Computed properties of CuInNiSn2 (P3m1)

CuInNiSn2 was built from PdAuNiSn2 (P3m1; itself made from Pd2AuSn2 by substitution) by replacing Pd by Cu, then replacing Au by In.

How was it computed?
The geometry is from r2SCAN (VASP, 500 eV cutoff) under symmetry constraints. Single-point runs followed with the hybrid HSE06 (VASP). Values from PBEsol (VASP) and the machine-learned potential MACE-MPA-0 follow a separate relaxation.

Computing times, on virtual CPUs of a shared AMD EPYC server
Method | k-points | One run
r2SCAN (VASP) | 9×9×6 | not given
r2SCAN (GPAW) | 9×9×6 | 2.3 min on 8 CPUs
PBEsol (VASP) | 9×9×6 | not given
LAK (VASP) | 9×9×6 | not given
HSE06 (VASP) | 8×8×6 | not given
MACE-MPA-0 | n/a | under 1 s on 1 CPU
PBEsol+DMFT (w2dynamics) | 12×12×8 | not given
One run is the wall time to compute the 5-atom cell from scratch, at fixed geometry with those k-points, plus any analysis of its bands, orbitals and charges, which differs between methods. HSE06 (VASP) takes its exact exchange from every second k-point along each axis. DMFT's k-points and times are for primitive cells, which can have fewer atoms, and one run covers its bands and all the iterations of its loop.

A machine-learned potential finds that this structure, once disturbed, distorts and gains at least 34 meV per atom. The properties listed below are for a state with no moment on Ni. HSE06 tends to make a metal's bands too wide and its moments too large, so a GGA is often nearer to measurement. The density of states is a broadened average over interpolated bands, and can be 20% or more from the value at the Fermi level itself.

Where are the atoms?
data_CuInNiSn2
_symmetry_space_group_name_H-M 'P3m1'
_symmetry_Int_Tables_number 156
_cell_length_a 4.357
_cell_length_b 4.357
_cell_length_c 5.912
_cell_angle_alpha 90
_cell_angle_beta 90
_cell_angle_gamma 120
loop_
_atom_site_label
_atom_site_fract_x
_atom_site_fract_y
_atom_site_fract_z
Ni1 0 0 0.4647
Cu1 0.3333 0.6667 0.8335
Sn1 0.3333 0.6667 0.3081
Sn2 0.6667 0.3333 0.642
In1 0 0 0.0016

What does the calculation predict?
Method | Formation energy (eV/atom) | Volume per atom (Å³) | Bulk modulus (GPa) | Density of states at E_F (states/eV per atom)
r2SCAN | 0.047 | 19.44 | n/a | 0.40
HSE06 | n/a | n/a | n/a | 0.31
PBEsol | −0.023 | 19.01 | n/a | 0.40
MACE-MPA-0 | −0.003 | 19.86 | 68 | n/a

It has no band gap in r2SCAN. It has none in HSE06 either. Dynamical mean-field theory (PBEsol+DMFT in w2dynamics; U = 8.5 eV and J = 0.93 eV on Ni d) describes the paramagnet at 600 K. Such results depend on U and J. The paramagnet is a Fermi liquid. It has a mass enhancement of 1.1 and no large unscreened d moment.

What is known of its stability?
At 0 K, MACE-MPA-0 finds a vibration that is very soft or unstable. In r2SCAN it is unstable against its elements.